Hexagonal NaGaPH from first principles

This crystal was derived from NaAlPH (P63mc) by replacing Al by Ga.

r2SCAN: meta-GGA DFT (VASP), gave the structure
HSE06: hybrid DFT (VASP), at the r2SCAN geometry
PBEsol: plane-wave DFT (VASP), relaxed for itself
SevenNet-l3i5: machine-learned potential, relaxed for itself

Computing times, on virtual CPUs of a shared AMD EPYC server
Method | k-points | One run
r2SCAN (VASP) | 8×8×2 | not given
PBEsol (VASP) | 8×8×2 | not given
SCAN (GPAW) | 8×8×2 | 1.9 min on 2 CPUs
DSH (VASP) | 4×4×1 | not given
HSE06 (VASP) | 4×4×1 | not given
HSE06+BSE (VASP) | 10×10×3 | not given
SevenNet-l3i5 | n/a | under 1 s on 1 CPU
One run is the wall time to compute the 8-atom cell from scratch, at fixed geometry with those k-points, plus any analysis of its bands, orbitals and charges, which differs between methods. One run of DSH (VASP) leaves out the run for its permittivity. The time of a method with +BSE in its name includes its semilocal bands and screening, but not the run whose gap it borrows.

The formation energy's elemental references include orthorhombic P. Optical values are for the mean permittivity over polarisations, from direct transitions, broadened by 0.1 eV or more, and lack excitons, local fields and phonons. They have a k-mesh of their own (16×16×4), which can leave them a few per cent off. For HSE06 they come from the transitions of r2SCAN, all moved by the difference between the direct gaps, which can jump by a few tenths of an eV where that gap changes its k-point or its bands. The onset of absorption is not the band gap. In tests on known crystals, it was typically 23% too low in PBEsol and 8% too low in r2SCAN, but 9% too high with the hybrid HSE06. In tests on transparent crystals, the index at 589 nm was typically 11% too high in PBEsol and 6% too high in r2SCAN, and 3 or 4% off with the hybrid HSE06.

The crystal is hexagonal (P63mc). Its primitive cell in JSON:
{"lattice_angstrom": [[3.8345, 0.0, 0.0], [-1.9172, 3.3208, 0.0], [0.0, 0.0, 10.6929]], "species": ["H", "H", "Na", "Na", "Ga", "Ga", "P", "P"], "fractional": [[0.0, 0.0, 0.082], [0.0, 0.0, 0.582], [0.3333, 0.6667, 0.0023], [0.6667, 0.3333, 0.5023], [0.0, 0.0, 0.2352], [0.0, 0.0, 0.7352], [0.3333, 0.6667, 0.311], [0.6667, 0.3333, 0.811]]}

Na has 3 H at 2.37 Å; Ga has 1 H at 1.64 and 3 P at 2.36 Å.

Property | r2SCAN | HSE06 | PBEsol | SevenNet-l3i5
Band gap (eV) | 2.37 | 2.83 | 1.86 | n/a
Formation energy (eV/atom) | −0.469 | n/a | −0.364 | −0.359
Volume per atom (Å³) | 17.02 | n/a | 16.94 | 17.48
Onset of strong absorption (10 per μm), in eV | 3.22 | 3.65 | 2.78 | n/a
Reflectance at 589 nm (%) | 22.5 | 20.1 | 27.8 | n/a
Refractive index at 589 nm | 2.80 | 2.63 | 3.23 | n/a

In r2SCAN the gap is indirect; the valence edge is mainly P p and H s. Excitons were added by the Bethe-Salpeter equation (HSE06+BSE, in VASP), on r2SCAN bands moved rigidly to the gap of HSE06. The equation's k-mesh and limited bands can put its refractive index 5% off, or 10% near the absorption edge. HSE06's gap is often 1 to 3 eV too narrow in a wide-gap crystal, and about 1 eV in a thin film, which puts the excitons too low by as much, and an index up to 15% too high. In HSE06+BSE, the mean refractive index at 589 nm is 2.98.

At 0 K, PBEsol finds no imaginary vibration at the zone centre.